Relaxed structures: Ba2SeTe

Films of Ba2SeTe with (11-20) faces were cut to different thicknesses. Each has the bulk's composition, and bare surfaces. Indices refer to the conventional cell of the ordered crystal (R-3m). On the cubic axes of the simpler crystal in which Se and Te aren't told apart, (11-20) is of the type {110}. The in-plane lattice was held at the bulk's, and all atoms relaxed.

Ba2SeTe (R-3m), relaxed in HSE06:
{"group": "R-3m", "cell": {"a": 4.828, "c": 23.752}, "sites": [["Ba", "6c", 0, 0, 0.2452], ["Se", "3b", 0, 0, 0.5], ["Te", "3a", 0, 0, 0]]}

The (11-20) surface of Ba2SeTe (R-3m), 4.8 Å film, relaxed in HSE06:
8
Lattice="8.3935 -0.0004 0 -2.7771 7.8883 0 0 0 15.3805" pbc="T T F"
Te -1.389 3.944 6.347
Ba 1.496 1.881 6.739
Ba 4.12 6.007 6.739
Se 4.197 0 6.799
Ba 5.509 2.063 8.641
Se 2.808 3.944 8.581
Ba 0.107 5.825 8.641
Te 0 0 9.033

The (11-20) surface of Ba2SeTe (R-3m), 4.8 Å film, relaxed in PBEsol:
8
Lattice="8.2775 0 0 -2.7383 7.7782 0 0 0 15.3805" pbc="T T F"
Te -1.369 3.889 6.377
Ba 1.475 1.851 6.719
Ba 4.064 5.927 6.719
Se 4.139 0 6.825
Se 2.77 3.889 8.556
Ba 5.433 2.038 8.662
Ba 0.106 5.74 8.662
Te 0 0 9.003

The (11-20) surface of Ba2SeTe (R-3m), 4.8 Å film, relaxed in r2SCAN:
8
Lattice="8.4097 -0.002 0 -2.7839 7.9077 0 0 0 15.3805" pbc="T T F"
Te -1.392 3.954 6.345
Ba 1.5 1.882 6.726
Ba 4.126 6.024 6.726
Se 4.205 -0.001 6.807
Se 2.813 3.953 8.574
Ba 5.518 2.07 8.654
Ba 0.108 5.836 8.654
Te 0 0 9.036

The (11-20) surface of Ba2SeTe (R-3m), 9.5 Å film, relaxed in HSE06:
16
Lattice="8.3935 -0.0004 0 -2.7771 7.8883 0 0 0 20.1414" pbc="T T F"
Te -1.389 3.944 6.332
Ba 1.555 1.953 6.622
Ba 4.061 5.935 6.622
Se 4.197 0 6.675
Ba 5.517 1.996 8.729
Se 2.808 3.944 8.75
Ba 0.1 5.892 8.729
Te 0 0 8.828
Te -1.389 3.944 11.314
Se 4.197 0 11.392
Ba 1.488 1.948 11.412
Ba 4.128 5.94 11.412
Ba 5.45 1.991 13.519
Se 2.808 3.944 13.467
Ba 0.166 5.897 13.519
Te 0 0 13.809

The (11-20) surface of Ba2SeTe (R-3m), 9.5 Å film, relaxed in PBEsol:
16
Lattice="8.2775 0 0 -2.7383 7.7782 0 0 0 20.1414" pbc="T T F"
Te -1.369 3.889 6.408
Se 4.139 0 6.724
Ba 1.535 1.932 6.652
Ba 4.004 5.846 6.652
Te 0 0 8.836
Ba 5.437 1.962 8.775
Se 2.77 3.889 8.78
Ba 0.103 5.817 8.775
Te -1.369 3.889 11.306
Se 4.139 0 11.361
Ba 1.472 1.928 11.367
Ba 4.067 5.851 11.367
Se 2.77 3.889 13.417
Ba 5.373 1.957 13.489
Ba 0.166 5.821 13.489
Te 0 0 13.733

The (11-20) surface of Ba2SeTe (R-3m), 9.5 Å film, relaxed in r2SCAN:
16
Lattice="8.4097 -0.002 0 -2.7839 7.9077 0 0 0 20.1414" pbc="T T F"
Te -1.392 3.954 6.329
Ba 1.561 1.96 6.609
Ba 4.064 5.946 6.609
Se 4.205 -0.001 6.673
Ba 5.525 1.997 8.738
Ba 0.101 5.909 8.738
Te 0 0 8.822
Se 2.813 3.953 8.759
Te -1.392 3.954 11.319
Se 4.205 -0.001 11.382
Ba 1.493 1.955 11.404
Ba 4.133 5.95 11.404
Ba 5.456 1.992 13.532
Se 2.813 3.953 13.468
Ba 0.169 5.913 13.532
Te 0 0 13.812

The (11-20) surface of Ba2SeTe (R-3m), 14.3 Å film, relaxed in HSE06:
24
Lattice="8.3935 -0.0004 0 -2.7771 7.8883 0 0 0 24.9023" pbc="T T F"
Te -1.389 3.944 6.3
Se 4.197 0 6.635
Ba 1.558 1.948 6.583
Ba 4.059 5.94 6.583
Ba 5.529 1.983 8.726
Se 2.808 3.944 8.744
Ba 0.087 5.905 8.726
Te 0 0 8.805
Se 4.197 0 11.283
Ba 1.53 2.005 11.29
Te -1.389 3.944 11.269
Ba 4.086 5.883 11.29
Te 0 0 13.633
Ba 5.475 1.938 13.612
Se 2.808 3.944 13.619
Ba 0.142 5.95 13.612
Te -1.389 3.944 16.097
Se 4.197 0 16.159
Ba 1.476 1.961 16.176
Ba 4.141 5.927 16.176
Ba 5.447 1.996 18.319
Se 2.808 3.944 18.268
Ba 0.169 5.892 18.319
Te 0 0 18.603

The (11-20) surface of Ba2SeTe (R-3m), 14.3 Å film, relaxed in PBEsol:
24
Lattice="8.2775 0 0 -2.7383 7.7782 0 0 0 24.9023" pbc="T T F"
Te -1.369 3.889 6.404
Ba 1.536 1.924 6.649
Ba 4.003 5.855 6.649
Se 4.139 0 6.718
Ba 5.449 1.952 8.799
Se 2.77 3.889 8.797
Ba 0.09 5.826 8.799
Te 0 0 8.857
Se 4.139 0 11.293
Ba 1.512 1.983 11.296
Te -1.369 3.889 11.3
Ba 4.027 5.796 11.296
Te 0 0 13.603
Ba 5.396 1.907 13.606
Se 2.77 3.889 13.609
Ba 0.143 5.872 13.606
Te -1.369 3.889 16.045
Se 4.139 0 16.105
Ba 1.46 1.937 16.103
Ba 4.08 5.841 16.103
Se 2.77 3.889 18.184
Ba 5.373 1.965 18.254
Ba 0.167 5.813 18.254
Te 0 0 18.498

The (11-20) surface of Ba2SeTe (R-3m), 14.3 Å film, relaxed in r2SCAN:
24
Lattice="8.4097 -0.002 0 -2.7839 7.9077 0 0 0 24.9023" pbc="T T F"
Te -1.392 3.954 6.288
Se 4.205 -0.001 6.628
Ba 1.563 1.953 6.563
Ba 4.062 5.952 6.563
Ba 5.538 1.985 8.726
Se 2.813 3.953 8.742
Ba 0.088 5.92 8.726
Te 0 0 8.796
Se 4.205 -0.001 11.276
Ba 1.535 2.012 11.283
Te -1.392 3.954 11.269
Ba 4.091 5.894 11.283
Te 0 0 13.633
Ba 5.483 1.94 13.619
Se 2.813 3.953 13.626
Ba 0.143 5.966 13.619
Te -1.392 3.954 16.107
Se 4.205 -0.001 16.16
Ba 1.48 1.966 16.176
Ba 4.146 5.939 16.176
Ba 5.454 1.998 18.339
Se 2.813 3.953 18.275
Ba 0.172 5.907 18.339
Te 0 0 18.614

The (11-20) surface of Ba2SeTe (R-3m), 19.0 Å film, relaxed in HSE06:
32
Lattice="8.3935 -0.0004 0 -2.7771 7.8883 0 0 0 29.6632" pbc="T T F"
Te -1.389 3.944 6.266
Ba 1.559 1.948 6.549
Ba 4.058 5.94 6.549
Se 4.197 0 6.599
Ba 5.529 1.982 8.697
Se 2.808 3.944 8.716
Ba 0.088 5.906 8.697
Te 0 0 8.773
Se 4.197 0 11.241
Ba 1.531 2.001 11.245
Te -1.389 3.944 11.229
Ba 4.085 5.887 11.245
Te 0 0 13.612
Ba 5.494 1.93 13.606
Se 2.808 3.944 13.606
Ba 0.122 5.958 13.606
Se 4.197 0 16.057
Ba 1.511 2.013 16.057
Te -1.389 3.944 16.051
Ba 4.105 5.875 16.057
Te 0 0 18.434
Ba 5.474 1.943 18.418
Se 2.808 3.944 18.422
Ba 0.143 5.945 18.418
Se 4.197 0 20.947
Te -1.389 3.944 20.89
Ba 1.476 1.962 20.966
Ba 4.14 5.926 20.966
Ba 5.446 1.996 23.114
Se 2.808 3.944 23.064
Ba 0.17 5.892 23.114
Te 0 0 23.397

The (11-20) surface of Ba2SeTe (R-3m), 19.0 Å film, relaxed in PBEsol:
32
Lattice="8.2775 0 0 -2.7383 7.7782 0 0 0 29.6632" pbc="T T F"
Te -1.369 3.889 6.402
Ba 1.536 1.924 6.648
Ba 4.003 5.854 6.648
Se 4.139 0 6.714
Ba 5.448 1.951 8.801
Se 2.77 3.889 8.802
Ba 0.091 5.827 8.801
Te 0 0 8.858
Se 4.139 0 11.286
Ba 1.512 1.977 11.288
Te -1.369 3.889 11.29
Ba 4.027 5.801 11.288
Te 0 0 13.624
Ba 5.414 1.902 13.629
Se 2.77 3.889 13.622
Ba 0.125 5.877 13.629
Se 4.139 0 16.041
Ba 1.494 1.987 16.034
Te -1.369 3.889 16.039
Ba 4.045 5.791 16.034
Te 0 0 18.373
Ba 5.396 1.912 18.375
Se 2.77 3.889 18.377
Ba 0.143 5.866 18.375
Te -1.369 3.889 20.805
Se 4.139 0 20.861
Ba 1.461 1.938 20.862
Ba 4.079 5.84 20.862
Se 2.77 3.889 22.949
Ba 5.372 1.965 23.016
Ba 0.167 5.813 23.016
Te 0 0 23.261

The (11-20) surface of Ba2SeTe (R-3m), 19.0 Å film, relaxed in r2SCAN:
32
Lattice="8.4097 -0.002 0 -2.7839 7.9077 0 0 0 29.6632" pbc="T T F"
Te -1.392 3.954 6.248
Ba 1.564 1.953 6.523
Ba 4.062 5.952 6.523
Se 4.205 -0.001 6.585
Ba 5.537 1.985 8.69
Se 2.813 3.953 8.707
Ba 0.089 5.921 8.69
Te 0 0 8.758
Se 4.205 -0.001 11.228
Ba 1.535 2.007 11.233
Te -1.392 3.954 11.222
Ba 4.09 5.898 11.233
Te 0 0 13.609
Ba 5.502 1.933 13.605
Se 2.813 3.953 13.604
Ba 0.124 5.973 13.605
Se 4.205 -0.001 16.059
Ba 1.515 2.019 16.058
Te -1.392 3.954 16.054
Ba 4.11 5.887 16.058
Te 0 0 18.441
Ba 5.482 1.945 18.43
Se 2.813 3.953 18.435
Ba 0.143 5.961 18.43
Te -1.392 3.954 20.905
Se 4.205 -0.001 20.956
Ba 1.481 1.967 20.973
Ba 4.145 5.938 20.973
Ba 5.454 1.999 23.14
Se 2.813 3.953 23.078
Ba 0.172 5.907 23.14
Te 0 0 23.416
